Zr2Ru3In (P4/mmm)

This crystal was modelled from Ta2Ru3In (P4/mmm) by replacing Ta by Zr.

Our DFT code relaxed the cell in r2SCAN, with our DFT code's soft PAW datasets, plane waves to 500 eV, Gaussian smearing of 0.1 eV. A copy was also relaxed with the hybrid HSE06 (our DFT code).

Computing times, on virtual CPUs of a shared Intel Xeon server
Method | k-points | One run
r2SCAN (our DFT code) | 11×11×4 | 65 s on 1 CPU
TM (VASP) | 11×11×4 | not given
r2SCAN+rVV10 (our DFT code) | 11×11×4 | 40 s on 1 CPU
HSE06 (our DFT code) | 9×9×3 | 67 s on 4 CPUs
HISS+SOC (our DFT code) | 9×9×3 | 3.6 min on 12 CPUs
One run is the wall time to compute the 6-atom cell from scratch, at fixed geometry with those k-points, plus any analysis of its bands, orbitals and charges, which differs between methods.

The plasma energy is the unscreened one, from the bands' slopes on the Fermi surface, which was sampled on a fine grid of its own, and not on the k-mesh. It is not the plasmon's energy, which is shifted by transitions between bands. Among metals that have been measured, Drude fits to optical data mostly come within 10% of such values for simple and noble metals. They are up to about 40% lower for transition metals and their compounds, and lower still for strongly correlated ones. The mean over directions is a root mean square. The resistivity is only the part that phonons cause in a perfect, ordered crystal, by the Boltzmann equation with harmonic phonons and no thermal expansion. In tests, half of 74 compounds measured 1.1 to 2 times r2SCAN's value, or 1.2 to 2.1 times PBEsol's, in part from their defects. A quarter measured more, carbides often several times as much, and a few about a third less than was computed. The mean over directions is the inverse of the mean conductivity, and is near a polycrystal's value. HSE06 tends to make a metal's bands too wide and its moments too large, so a GGA is often nearer to measurement.

The crystal is tetragonal (P4/mmm). Its primitive cell in JSON:
{"lattice_angstrom": [[3.2563, 0.0, 0.0], [0.0, 3.2563, 0.0], [0.0, 0.0, 9.6297]], "species": ["Ru", "Ru", "Ru", "In", "Zr", "Zr"], "fractional": [[0.5, 0.5, 0.0], [0.5, 0.5, 0.3299], [0.5, 0.5, 0.6701], [0.0, 0.0, 0.5], [0.0, 0.0, 0.1718], [0.0, 0.0, 0.8282]]}

Method | Formation energy (eV/atom) | Volume per atom (Å³) | Resistivity from phonons at 300 K (mean over directions), in μΩ cm | Drude plasma energy (mean over directions), in eV
r2SCAN | −0.556 | 17.02 | 9.14 | 4.69
HSE06 | −0.695 | 16.84 | n/a | n/a

It has no band gap in r2SCAN. It has none in HSE06 or HISS+SOC either.

At 0 K, r2SCAN finds no imaginary vibration in a supercell of 192 atoms.